Relaxed structures: AgAuCl4

One point defect at a time was put into a sheet of AgAuCl4: Cl vacancy (1-fold site); Cl vacancy (2-fold site); Cl-on-Au antisite. The perfect cell has 36 atoms. Its lattice was held, and the atoms relaxed.

A sheet of AgAuCl4, relaxed in HSE06:
36
Lattice="13.0903 0 0 0 13.2126 0 0 0 16.0933" pbc="T T F"
Cl 3.05 5.394 6.608
Cl 7.414 5.394 6.608
Cl 11.777 5.394 6.608
Cl 1.313 12.001 6.608
Cl 5.677 12.001 6.608
Cl 10.04 12.001 6.608
Cl 0.305 1.861 6.742
Cl 4.668 1.861 6.742
Cl 9.032 1.861 6.742
Cl 4.059 8.468 6.742
Cl 8.422 8.468 6.742
Cl 12.786 8.468 6.742
Au 0 0 8.047
Au 4.363 0 8.047
Au 8.727 0 8.047
Ag 2.273 3.303 8.047
Ag 6.636 3.303 8.047
Ag 11 3.303 8.047
Au 0 6.606 8.047
Au 4.363 6.606 8.047
Au 8.727 6.606 8.047
Ag 2.09 9.909 8.047
Ag 6.454 9.909 8.047
Ag 10.817 9.909 8.047
Cl 0.305 4.745 9.351
Cl 4.668 4.745 9.351
Cl 9.032 4.745 9.351
Cl 4.059 11.351 9.351
Cl 8.422 11.351 9.351
Cl 12.786 11.351 9.351
Cl 3.05 1.212 9.485
Cl 7.414 1.212 9.485
Cl 11.777 1.212 9.485
Cl 1.313 7.818 9.485
Cl 5.677 7.818 9.485
Cl 10.04 7.818 9.485

A sheet of AgAuCl4, relaxed in PBEsol:
36
Lattice="12.5733 0 0 0 12.8799 0 0 0 16.0933" pbc="T T F"
Cl 2.843 5.225 6.638
Cl 7.034 5.225 6.638
Cl 11.226 5.225 6.638
Cl 1.348 11.665 6.638
Cl 5.539 11.665 6.638
Cl 9.73 11.665 6.638
Cl 0.257 1.847 6.707
Cl 4.448 1.847 6.707
Cl 8.639 1.847 6.707
Cl 3.934 8.287 6.707
Cl 8.125 8.287 6.707
Cl 12.316 8.287 6.707
Au 0 0 8.047
Au 4.191 0 8.047
Au 8.382 0 8.047
Ag 2.077 3.22 8.047
Ag 6.268 3.22 8.047
Ag 10.459 3.22 8.047
Au 0 6.44 8.047
Au 4.191 6.44 8.047
Au 8.382 6.44 8.047
Ag 2.114 9.66 8.047
Ag 6.305 9.66 8.047
Ag 10.497 9.66 8.047
Cl 0.257 4.593 9.386
Cl 4.448 4.593 9.386
Cl 8.639 4.593 9.386
Cl 3.934 11.033 9.386
Cl 8.125 11.033 9.386
Cl 12.316 11.033 9.386
Cl 2.843 1.215 9.455
Cl 7.034 1.215 9.455
Cl 11.226 1.215 9.455
Cl 1.348 7.655 9.455
Cl 5.539 7.655 9.455
Cl 9.73 7.655 9.455

A neutral Cl vacancy (2-fold site) in a sheet of AgAuCl4, 36-atom cell, spin-polarized, relaxed in HSE06:
35
Lattice="13.0903 0 0 0 13.2126 0 0 0 16.0933" pbc="T T F"
Cl 7.381 5.443 6.527
Cl 0.382 1.88 6.638
Cl 3.003 5.444 6.635
Cl 5.631 11.974 6.597
Cl 10.103 11.991 6.607
Cl 9.018 1.836 6.664
Cl 4.666 1.85 6.694
Cl 11.807 5.393 6.66
Cl 8.4 8.513 6.691
Cl 12.903 8.427 6.9
Cl 3.886 8.554 6.851
Au 4.356 0.018 8.033
Ag 11.014 3.237 7.97
Ag 2.224 3.305 7.966
Ag 6.664 3.327 7.978
Au 8.696 6.636 7.978
Ag 6.479 9.925 8.049
Au 8.746 13.206 8.004
Au 0.025 0.111 8.055
Au 4.319 6.655 8.07
Ag 10.864 9.915 8.052
Au 0.01 6.526 8.178
Ag 2.073 9.819 8.453
Cl 13.054 11.279 9.133
Cl 4.714 4.767 9.304
Cl 8.984 4.763 9.263
Cl 8.454 11.359 9.333
Cl 7.384 1.2 9.4
Cl 0.244 4.622 9.421
Cl 10.009 7.829 9.435
Cl 4.039 11.397 9.375
Cl 3.073 1.263 9.463
Cl 11.604 1.261 9.55
Cl 5.653 7.866 9.492
Cl 1.278 7.64 9.731

A neutral Cl vacancy (2-fold site) in a sheet of AgAuCl4, 36-atom cell, spin-polarized, relaxed in PBEsol:
35
Lattice="12.5733 0 0 0 12.8799 0 0 0 16.0933" pbc="T T F"
Cl 8.631 1.818 6.631
Cl 0.306 1.866 6.591
Cl 6.99 5.277 6.556
Cl 5.521 11.661 6.632
Cl 4.446 1.856 6.676
Cl 11.26 5.215 6.705
Cl 2.787 5.288 6.671
Cl 8.091 8.336 6.672
Cl 9.83 11.672 6.657
Cl 3.733 8.404 6.828
Cl 12.429 8.237 6.881
Ag 10.601 3.047 7.831
Au 4.182 0.022 8.029
Ag 2.043 3.236 7.997
Ag 6.305 3.255 8.016
Au 8.357 6.458 7.972
Ag 10.512 9.644 8.017
Au 8.419 12.876 8.018
Au 0.007 0.128 8.063
Au 4.138 6.509 8.073
Ag 6.324 9.702 8.079
Au 0.014 6.354 8.2
Ag 2.036 9.55 8.418
Cl 0.058 10.973 9.139
Cl 4.493 4.628 9.337
Cl 8.63 4.579 9.251
Cl 2.83 1.245 9.419
Cl 7.001 1.196 9.373
Cl 9.707 7.645 9.406
Cl 8.179 11.043 9.382
Cl 3.909 11.072 9.388
Cl 0.204 4.454 9.465
Cl 5.516 7.717 9.463
Cl 11.039 1.277 9.57
Cl 1.302 7.466 9.745

A neutral Cl vacancy (2-fold site) in a sheet of AgAuCl4, 36-atom cell, spin-polarized, relaxed in r2SCAN:
35
Lattice="12.4045 0 0 0 13.1286 0 0 0 16.0933" pbc="T T F"
Cl 6.937 5.398 6.495
Cl 8.451 1.835 6.614
Cl 0.284 1.857 6.578
Cl 2.809 5.415 6.575
Cl 11.144 5.355 6.629
Cl 5.386 11.91 6.557
Cl 9.623 11.911 6.562
Cl 4.317 1.865 6.656
Cl 8.033 8.471 6.675
Cl 3.799 8.53 6.793
Cl 12.296 8.398 6.869
Ag 10.411 3.164 7.899
Au 4.121 0.027 8.034
Ag 2.039 3.302 7.982
Ag 6.223 3.303 7.979
Au 8.244 6.578 7.986
Au 8.288 13.126 8.003
Au 0.024 0.1 8.051
Au 4.1 6.618 8.062
Ag 6.205 9.874 8.068
Ag 10.339 9.851 8.066
Au 0.014 6.495 8.182
Ag 2.054 9.729 8.416
Cl 0.037 11.211 9.191
Cl 4.364 4.72 9.343
Cl 8.466 4.687 9.283
Cl 6.938 1.201 9.438
Cl 3.931 11.315 9.415
Cl 8.105 11.28 9.381
Cl 2.856 1.264 9.51
Cl 0.161 4.582 9.455
Cl 5.405 7.817 9.544
Cl 9.533 7.765 9.49
Cl 10.951 1.273 9.598
Cl 1.261 7.609 9.774

A neutral Cl-on-Au antisite in a sheet of AgAuCl4, 36-atom cell, relaxed in HSE06:
36
Lattice="13.0903 0 0 0 13.2126 0 0 0 16.0933" pbc="T T F"
Cl 11.788 5.349 6.637
Cl 3.041 5.374 6.627
Cl 7.417 5.376 6.63
Cl 1.248 11.966 6.589
Cl 5.628 11.985 6.587
Cl 9.967 11.976 6.559
Cl 8.421 8.449 6.723
Cl 12.767 8.44 6.707
Cl 4.046 8.451 6.714
Cl 0.394 1.843 6.771
Cl 4.7 1.866 6.763
Cl 9.067 1.865 6.751
Cl 0 0 8.047
Au 0 6.606 8.047
Au 4.358 6.606 8.044
Au 8.733 6.606 8.049
Ag 2.092 9.917 7.971
Ag 6.449 9.911 8.008
Ag 10.81 9.924 8.005
Au 8.724 13.21 8.036
Au 4.366 0.003 8.057
Ag 2.28 3.289 8.089
Ag 6.641 3.302 8.086
Ag 10.998 3.296 8.122
Cl 4.023 11.348 9.342
Cl 8.39 11.347 9.331
Cl 12.697 11.37 9.322
Cl 0.323 4.772 9.386
Cl 4.67 4.763 9.371
Cl 9.044 4.762 9.379
Cl 3.123 1.237 9.534
Cl 7.462 1.227 9.507
Cl 11.843 1.246 9.504
Cl 5.674 7.837 9.463
Cl 10.049 7.839 9.466
Cl 1.302 7.864 9.456

A neutral Cl-on-Au antisite in a sheet of AgAuCl4, 36-atom cell, relaxed in PBEsol:
36
Lattice="12.5733 0 0 0 12.8799 0 0 0 16.0933" pbc="T T F"
Cl 12.241 8.231 6.649
Cl 1.404 11.622 6.611
Cl 5.486 11.635 6.606
Cl 9.621 11.644 6.571
Cl 4.473 1.833 6.717
Cl 8.653 1.869 6.72
Cl 11.224 5.139 6.718
Cl 2.837 5.189 6.657
Cl 7.029 5.226 6.66
Cl 3.95 8.242 6.659
Cl 8.115 8.29 6.694
Cl 0.326 1.851 6.762
Ag 2.121 9.621 7.798
Cl 0 0 8.047
Au 8.374 0.013 8.037
Ag 6.277 3.202 8.036
Au 0 6.44 8.047
Au 4.198 6.419 8.04
Ag 10.475 9.704 8.022
Ag 2.099 3.176 8.071
Au 8.375 6.461 8.054
Ag 6.297 9.678 8.058
Au 4.199 12.867 8.056
Ag 10.453 3.259 8.295
Cl 12.247 11.029 9.331
Cl 0.333 4.648 9.444
Cl 4.458 4.59 9.4
Cl 8.623 4.638 9.434
Cl 1.349 7.741 9.375
Cl 5.544 7.653 9.434
Cl 9.736 7.691 9.436
Cl 3.92 11.011 9.374
Cl 8.1 11.047 9.376
Cl 2.953 1.236 9.522
Cl 7.087 1.245 9.487
Cl 11.169 1.258 9.482

A neutral Cl-on-Au antisite in a sheet of AgAuCl4, 36-atom cell, relaxed in r2SCAN:
36
Lattice="12.4045 0 0 0 13.1286 0 0 0 16.0933" pbc="T T F"
Cl 1.296 11.888 6.529
Cl 5.366 11.89 6.544
Cl 9.462 11.885 6.506
Cl 2.834 5.32 6.587
Cl 6.976 5.342 6.59
Cl 11.108 5.273 6.638
Cl 12.149 8.374 6.636
Cl 4.375 1.86 6.718
Cl 8.518 1.877 6.709
Cl 3.93 8.396 6.661
Cl 8.057 8.419 6.68
Cl 0.272 1.888 6.75
Ag 2.055 9.849 7.859
Cl 0 0 8.047
Au 8.268 0.003 8.033
Au 0 6.564 8.047
Au 4.134 6.553 8.042
Ag 6.182 9.855 8.028
Ag 10.316 9.87 7.996
Ag 2.088 3.259 8.097
Ag 6.223 3.274 8.065
Au 8.27 6.575 8.051
Au 4.137 13.125 8.061
Ag 10.35 3.279 8.235
Cl 12.132 11.24 9.343
Cl 4.347 4.71 9.413
Cl 8.475 4.733 9.432
Cl 3.886 11.252 9.384
Cl 8.03 11.269 9.376
Cl 7.038 1.239 9.549
Cl 0.256 4.755 9.458
Cl 5.429 7.787 9.503
Cl 9.571 7.809 9.506
Cl 1.296 7.855 9.456
Cl 2.942 1.244 9.588
Cl 11.108 1.241 9.564
